Relaxed structures: SrFeO3

In SrFeO3, one O atom in 24 was replaced by N or S. All runs used one cell of 40 atoms, in which the atoms and the lattice relaxed.

N substituting for O in SrFeO3 (Pm-3m), 1 in 24, spin-polarized, relaxed in r2SCAN:
{"group": "P4/mmm", "cell": {"a": 7.649, "c": 7.637}, "sites": [["Fe", "2g", 0, 0, 0.2432], ["Fe", "2h", 0.5, 0.5, 0.2512], ["Fe", "4i", 0, 0.5, 0.2502], ["N", "1a", 0, 0, 0], ["O", "1b", 0, 0, 0.5], ["O", "1c", 0.5, 0.5, 0], ["O", "1d", 0.5, 0.5, 0.5], ["O", "2e", 0, 0.5, 0.5], ["O", "2f", 0, 0.5, 0], ["O", "8s", 0, 0.2513, 0.2498], ["O", "8t", 0.25, 0.5, 0.2504], ["Sr", "4j", 0.2517, 0.2517, 0], ["Sr", "4k", 0.2477, 0.2477, 0.5]]}

N substituting for O in SrFeO3 (Pm-3m), 1 in 24, spin-polarized, relaxed in PBEsol:
{"group": "P4/mmm", "cell": {"a": 7.586, "c": 7.536}, "sites": [["Fe", "2g", 0, 0, 0.241], ["Fe", "2h", 0.5, 0.5, 0.2515], ["Fe", "4i", 0, 0.5, 0.2498], ["N", "1a", 0, 0, 0], ["O", "1b", 0, 0, 0.5], ["O", "1c", 0.5, 0.5, 0], ["O", "1d", 0.5, 0.5, 0.5], ["O", "2e", 0, 0.5, 0.5], ["O", "2f", 0, 0.5, 0], ["O", "8s", 0, 0.2509, 0.2498], ["O", "8t", 0.2503, 0.5, 0.2502], ["Sr", "4j", 0.2528, 0.2528, 0], ["Sr", "4k", 0.2474, 0.2474, 0.5]]}

S substituting for O in SrFeO3 (Pm-3m), 1 in 24, spin-polarized, relaxed in r2SCAN:
{"group": "P4/mmm", "cell": {"a": 7.655, "c": 7.933}, "sites": [["Fe", "2g", 0, 0, 0.2704], ["Fe", "2h", 0.5, 0.5, 0.2535], ["Fe", "4i", 0, 0.5, 0.2533], ["O", "1b", 0, 0, 0.5], ["O", "1c", 0.5, 0.5, 0], ["O", "1d", 0.5, 0.5, 0.5], ["O", "2e", 0, 0.5, 0.5], ["O", "2f", 0, 0.5, 0], ["O", "8s", 0, 0.2526, 0.263], ["O", "8t", 0.2519, 0.5, 0.2501], ["S", "1a", 0, 0, 0], ["Sr", "4j", 0.2623, 0.2623, 0], ["Sr", "4k", 0.2528, 0.2528, 0.5]]}

S substituting for O in SrFeO3 (Pm-3m), 1 in 24, spin-polarized, relaxed in PBEsol:
{"group": "P4/mmm", "cell": {"a": 7.576, "c": 7.815}, "sites": [["Fe", "2g", 0, 0, 0.2691], ["Fe", "2h", 0.5, 0.5, 0.2535], ["Fe", "4i", 0, 0.5, 0.2535], ["O", "1b", 0, 0, 0.5], ["O", "1c", 0.5, 0.5, 0], ["O", "1d", 0.5, 0.5, 0.5], ["O", "2e", 0, 0.5, 0.5], ["O", "2f", 0, 0.5, 0], ["O", "8s", 0, 0.2529, 0.262], ["O", "8t", 0.2514, 0.5, 0.2501], ["S", "1a", 0, 0, 0], ["Sr", "4j", 0.262, 0.262, 0], ["Sr", "4k", 0.2524, 0.2524, 0.5]]}
